Relaxed structures: TaW3S4Se4

In TaW3S4Se4, every Ta atom was replaced by V or Nb. Each began in the structure of TaW3S4Se4, and the atoms and the lattice relaxed within its symmetry.

NbW3S4Se4 (P3m1), relaxed in PBE+D3(BJ) (VASP):
{"group": "P3m1", "cell": {"a": 3.25, "c": 24.76}, "sites": [["Nb", "1a", 0, 0, 0.3804], ["S", "1a", 0, 0, 0.1902], ["S", "1a", 0, 0, 0.69], ["S", "1c", "2/3", "1/3", 0.4434], ["S", "1c", "2/3", "1/3", 0.8062], ["Se", "1a", 0, 0, 0.0595], ["Se", "1a", 0, 0, 0.5595], ["Se", "1c", "2/3", "1/3", 0.3092], ["Se", "1c", "2/3", "1/3", 0.9368], ["W", "1a", 0, 0, 0.8678], ["W", "1c", "2/3", "1/3", 0.1284], ["W", "1c", "2/3", "1/3", 0.6286]]}

VW3S4Se4 (P3m1), held on the lattice of TaW3S4Se4, spin-polarized, relaxed in PBE+D3(BJ) (VASP):
{"group": "P3m1", "cell": {"a": 3.253, "c": 24.804}, "sites": [["S", "1a", 0, 0, 0.192], ["S", "1a", 0, 0, 0.6877], ["S", "1c", "2/3", "1/3", 0.4381], ["S", "1c", "2/3", "1/3", 0.8062], ["Se", "1a", 0, 0, 0.0614], ["Se", "1a", 0, 0, 0.5573], ["Se", "1c", "2/3", "1/3", 0.315], ["Se", "1c", "2/3", "1/3", 0.9366], ["V", "1a", 0, 0, 0.3814], ["W", "1a", 0, 0, 0.8677], ["W", "1c", "2/3", "1/3", 0.1303], ["W", "1c", "2/3", "1/3", 0.6263]]}
